Computed properties of Ru3Ag (Immm)

Ru3Ag was built from Ru3Al (Immm; itself made from TiMo3 by substitution) by replacing Al by Ag.

Structure relaxed by PBE in the program VASP. Relaxed separately: the machine-learned potential PET-MAD-S 1.6.

Computing times, on virtual CPUs of a shared server
Method | k-points | One run
PBE (VASP) | 12×12×12 | 2.3 min on 2 CPUs
r2SCAN+rVV10 (VASP) | 12×12×12 | 6.4 min on 4 CPUs
PET-MAD-S 1.6 | n/a | under 1 s on 1 CPU
One run is the wall time to compute the 4-atom cell from scratch, at fixed geometry with those k-points, plus any analysis of its bands, orbitals and charges, which differs between methods.

A machine-learned potential finds that this structure, once disturbed, distorts and gains at least 148 meV per atom. The plasma energy is the unscreened one, from the bands' slopes on the Fermi surface, which was sampled on a fine grid of its own, and not on the k-mesh. It is not the plasmon's energy, which is shifted by transitions between bands. Among metals that have been measured, Drude fits to optical data mostly come within 10% of such values for simple and noble metals. They are up to about 40% lower for transition metals and their compounds, and lower still for strongly correlated ones. The mean over directions is a root mean square. The product ρλ of resistivity and mean free path follows from the Fermi surface alone, which was sampled on a fine grid of its own, and not on the k-mesh. It assumes one mean free path λ for all electrons, and gives neither ρ nor λ by itself. The smaller it is, the less resistivity a thin film's or wire's surfaces add. As a guide to real films it is rough: among metals that have been measured, fits to resistivity against thickness match it for some, and are larger for most, at times tenfold. The mean over directions is a harmonic one.

The crystal is orthorhombic (Immm). Its primitive cell in JSON:
{"lattice_angstrom": [[-2.7426, 0.0, 0.0], [0.0, 4.6014, 0.0], [1.3713, -2.3007, -4.828]], "species": ["Ag", "Ru", "Ru", "Ru"], "fractional": [[0.0, 0.5, 0.0], [0.2229, 0.2229, 0.4458], [0.7771, 0.7771, 0.5542], [0.5, 0.0, 0.0]]}

Property | Method and value
Formation energy (eV/atom) | PBE gives 0.568, PET-MAD-S 1.6 gives 0.571
Volume per atom (Å³) | PBE gives 15.23, PET-MAD-S 1.6 gives 14.87
Drude plasma energy (mean over directions), in eV | PBE gives 4.81
Resistivity times mean free path, ρλ (mean over directions), in 10⁻¹⁶ Ω m² | PBE gives 8.04

It has no band gap in PBE, and the states at the Fermi level are mainly Ru d.

At 0 K, PET-MAD-S 1.6 finds it unstable against strain. In PBE it is unstable against its elements.